Crystal record: Na2LiCrF6 (Fm-3m)

The starting structure is Materials Project mp-1114241.

VASP relaxed the atoms and the lattice in PBE+U, with PBE PAW potentials (Li_sv, F, Na_pv, Cr_pv), a 520 eV cutoff, Gaussian smearing of 0.05 eV, U = 3.7 eV on Cr d and 5×5×5 k-points along the computed cell's own vectors. r2SCAN was run once at that geometry, with no U, from the same starting spins. Its potential for Cr has the 3p shell in the core. The spins are collinear and spin–orbit coupling is left out, so no moment has an orbital part. An atom's moment is the part within a sphere round it, so the atoms' moments needn't add up to the cell's. In a test, such moments on V to Ni lay typically 0.2 to 0.4 μB from measured ordered moments. In a test, a search of spin orders like the one below ended with antiparallel spins for three in four known antiferromagnets, and with parallel ones for seven in eight ferromagnets.

Computing times, on virtual CPUs of a shared Intel Xeon server
Method | k-points | Work | Runs | Total CPU time
PBE+U (VASP) | 5×5×5 | 1 cell of 10 atoms, relaxed | 5 | 65 min
r2SCAN (VASP) | 5×5×5 | 1 cell of 10 atoms, fixed geometry | 1 | 4.2 min
A total includes any relaxation, mostly from another method's geometry, and further runs for band edges, spin states, other properties or references, whose cells and meshes can differ.

A machine-learned potential finds that the relaxed structure, once disturbed, distorts and gains about 44 meV per atom or more. The PBE+U formation energy is against the pure elements, each relaxed by the same method but with no U on Cr. It includes the fitted corrections of Wang et al. (2021) that the Materials Project uses: −0.462 eV for each F and −1.999 eV for each Cr. In a test on known compounds, such values lay typically 0.05 eV per atom from measured enthalpies, and over 0.18 in one case of ten. It doesn't show whether the crystal is stable against other compounds.

Net spin moment of the 10-atom cell: PBE+U gives 3.00 μB, r2SCAN gives 3.00 μB
Formation energy: PBE+U gives −3.069 eV/atom
Volume: PBE+U gives 12.05 Å³ per atom

In PBE+U the state given has parallel spins, and a gap at the computed k-points. Its spins started with sizes of 4 μB on Cr. The crystal was first relaxed from a start with parallel spins, and two other patterns of signs were then tried at that geometry. The first state is the one given. The nearest other had antiparallel spins that cancel, and lay within 1 meV per atom of Cr of it, above or below. So small a difference leaves the true order open. The relaxation kept the symmetry of the atoms and their starting spins. Any distortions of under 0.02 Å were then averaged out.

The crystal is cubic, Fm-3m (No. 225), with a = 7.841 Å. These and the sites are of the conventional cell, and the computed one has 10 atoms.

Element | Site | Position | Spin moment in PBE+U (μB) | Spin moment in r2SCAN (μB)
Li | 4b | 0, 0, 1/2 | 0.00 | 0.00
F | 24e | 0, 0, 0.2463 | 0.00 | 0.01
Na | 8c | 1/4, 1/4, 1/4 | 0.00 | 0.00
Cr | 4a | 0, 0, 0 | 2.90 | 2.85